Crystal record: Sc4NiAu2Ga (R-3m)

This crystal was built from Sc4CoCu2Ga (R-3m) by replacing Cu by Au, then replacing Co by Ni.

Method
r2SCAN: meta-GGA DFT, gave the structure
HSE06: hybrid DFT, relaxed for itself
PBEsol: plane-wave DFT, relaxed for itself
MACE-MPA-0: machine-learned potential, relaxed for itself

Computing times, on virtual CPUs of a shared AMD EPYC server
Method | k-points | One run
r2SCAN | 9×9×9 | 78 s on 1 CPU
PBEsol | 9×9×9 | 46 s on 1 CPU
r2SCAN+rVV10 | 9×9×9 | 54 s on 1 CPU
HSE06 | 7×7×7 | 38 s on 8 CPUs
MACE-MPA-0 | n/a | under 1 s on 1 CPU
One run is the wall time to compute the 8-atom cell from scratch, at fixed geometry with those k-points, plus any analysis of its bands, orbitals and charges, which differs between methods.

A machine-learned potential finds that this structure, once disturbed, distorts and gains at least 7 meV per atom. The properties listed below are for a state with no moment on Ni. HSE06 tends to make a metal's bands too wide and its moments too large, so a GGA is often nearer to measurement. The density of states is a broadened average over interpolated bands, and can be 20% or more from the value at the Fermi level itself.

Structure
The crystal is trigonal (R-3m). Its primitive cell in POSCAR format:
Sc4NiAu2Ga
1.0
-4.7121 0 0
-2.356 0 4.0808
0 7.6428 -2.7205
Sc Ni Au Ga
4 1 2 1
Direct
0.1198 0.7605 0.6408
0.8802 0.2395 0.3592
0.3709 0.2581 0.8872
0.6291 0.7419 0.1128
0 0 0
0.2461 0.5077 0.2616
0.7539 0.4923 0.7384
0.5 0 0.5

Properties
Property | r2SCAN | HSE06 | PBEsol | MACE-MPA-0
Formation energy (eV/atom) | −0.708 | −0.706 | −0.685 | −0.660
Volume per atom (Å³) | 18.37 | 18.50 | 17.93 | 18.74
Bulk modulus (GPa) | 108 | 105 | 110 | 85
Density of states at E_F (states/eV per atom) | 0.61 | 0.47 | 0.69 | n/a
Shear modulus (GPa) | 39 | 42 | 38 | 35
Debye temperature from elasticity (K) | 282 | 292 | 278 | 265
Highest phonon at Γ (cm⁻¹) | n/a | 235 | 235 | 198

It has no band gap in r2SCAN. It has none in HSE06 either.

Stability
At 0 K, PBEsol finds a vibration that is very soft or unstable.